Computed properties of C4MnNSe5 (C2/c)

C4MnNSe5 was modelled from C4MnNO5 (C2/c) by replacing O by Se.

Method
The DFT code relaxed the cell in rVV10, with the DFT code's soft PAW datasets, plane waves to 420 eV, Gaussian smearing of 0.1 eV. That geometry also served for the hybrid HSE06+D3(BJ). A copy was also relaxed with r2SCAN+D3(BJ).

Computing times, on virtual CPUs of a shared AMD EPYC server
Method | k-points | One run
rVV10 | 5×5×3 | 1.7 min on 2 CPUs
r2SCAN+D3(BJ) | 5×5×3 | 55 s on 2 CPUs
r2SCANh | 3×3×2 | 76 s on 4 CPUs
HSE06+D3(BJ) | 5×5×3 | 72 s on 12 CPUs
One run is the wall time to compute the 22-atom cell from scratch, at fixed geometry with those k-points, plus any analysis of its bands, orbitals and charges, which differs between methods.

An atom moved by 0.9 Å as the cell relaxed, so its bonds may not be those that it was built with. The cell's proportions changed by 34% as it relaxed. The properties listed below are for a state with no moment on Mn. The formation energy's elemental references include diamond-cubic C and antiferromagnetic fcc Mn.

Structure
Monoclinic, C2/c (No. 15), with a = 12.590 Å, b = 7.029 Å, c = 12.156 Å, β = 94.6°
C 8f (0.0589, 0.168, 0.3822), 8f (0.1224, 0.168, 0.1976)
N 4e (0, 0.168, 3/4)
Se 4e (0, 0.589, 1/4), 8f (0.1101, 0.731, 0.0022), 8f (0.2346, 0.264, 0.1507)
Mn 4e (0, 0.073, 1/4)

Properties
Property | Method and value
Band gap (eV) | rVV10 gives 0.98, HSE06+D3(BJ) gives 1.58, r2SCAN+D3(BJ) gives 1.31
Formation energy (eV/atom) | rVV10 gives 0.833, r2SCAN+D3(BJ) gives 0.888
Volume per atom (Å³) | rVV10 gives 24.37, r2SCAN+D3(BJ) gives 24.76
Harmonic-mean electron mass (m_e) | HSE06+D3(BJ) gives 1.502, r2SCAN+D3(BJ) gives 2.848

In rVV10 the gap is indirect; the valence edge is mainly Se p and Mn d; the conduction edge is mainly Se p, C p and N p. The machine-learned potential PET-OMAD-S+D3(BJ) has no result, as it relaxes the crystal to another structure.

Stability
In rVV10 it is unstable against its elements.